Crystal record: Sn8Ge4PbSi3 (P3m1)

Sn8Ge4PbSi3 was modelled from Sn2GeSi (P3m1; itself made from Si by substitution) by replacing 25% of the Si by Pb in an ordered pattern.

r2SCAN: meta-GGA DFT (VASP), gave the structure
PBEsol: plane-wave DFT (VASP), relaxed for itself
PET-OMAD-S: machine-learned potential, relaxed for itself
LDA: plane-wave DFT (GPAW), at the r2SCAN geometry

Computing times, on virtual CPUs of a shared AMD EPYC server
Method | k-points | One run
r2SCAN (VASP) | 5×5×5 | not given
PBEsol (VASP) | 5×5×5 | not given
LDA (GPAW) | 5×5×5 | 3.4 min on 6 CPUs
r2SCAN+rVV10 (VASP) | 5×5×5 | not given
PET-OMAD-S | n/a | under 1 s on 1 CPU
One run is the wall time to compute the 16-atom cell from scratch, at fixed geometry with those k-points, plus any analysis of its bands, orbitals and charges, which differs between methods.

The density of states is a broadened average over interpolated bands, and can be 20% or more from the value at the Fermi level itself.

Method | Formation energy (eV/atom) | Volume per atom (Å³) | Density of states within 0.4 eV of E_F (states/eV per atom)
r2SCAN | 0.188 | 29.25 | 0.18
PBEsol | 0.173 | 28.85 | 0.23
PET-OMAD-S | 0.151 | 28.88 | n/a
LDA | n/a | n/a | 0.23

It has no band gap in r2SCAN.

At 0 K, PET-OMAD-S finds a vibration that is very soft or unstable. In r2SCAN it is unstable against its elements.

The crystal is trigonal (P3m1). Its primitive cell in extended XYZ format, in Å:
16
Lattice="0 0 7.2231 8.6501 0 0 -4.325 7.4912 0" pbc="T T T"
Pb 0 2.497 0.384
Si -2.134 6.259 0.35
Si 4.325 2.464 0.35
Si 2.134 6.259 0.35
Ge 2.337 1.148 6.854
Ge 0 5.195 6.854
Ge 6.313 1.148 6.854
Ge 4.325 4.994 6.853
Sn 2.235 1.207 4.206
Sn 0 5.077 4.206
Sn 6.415 1.207 4.206
Sn 4.325 4.994 4.164
Sn 0 2.497 3.275
Sn -2.172 6.237 2.96
Sn 4.325 2.508 2.96
Sn 2.172 6.237 2.96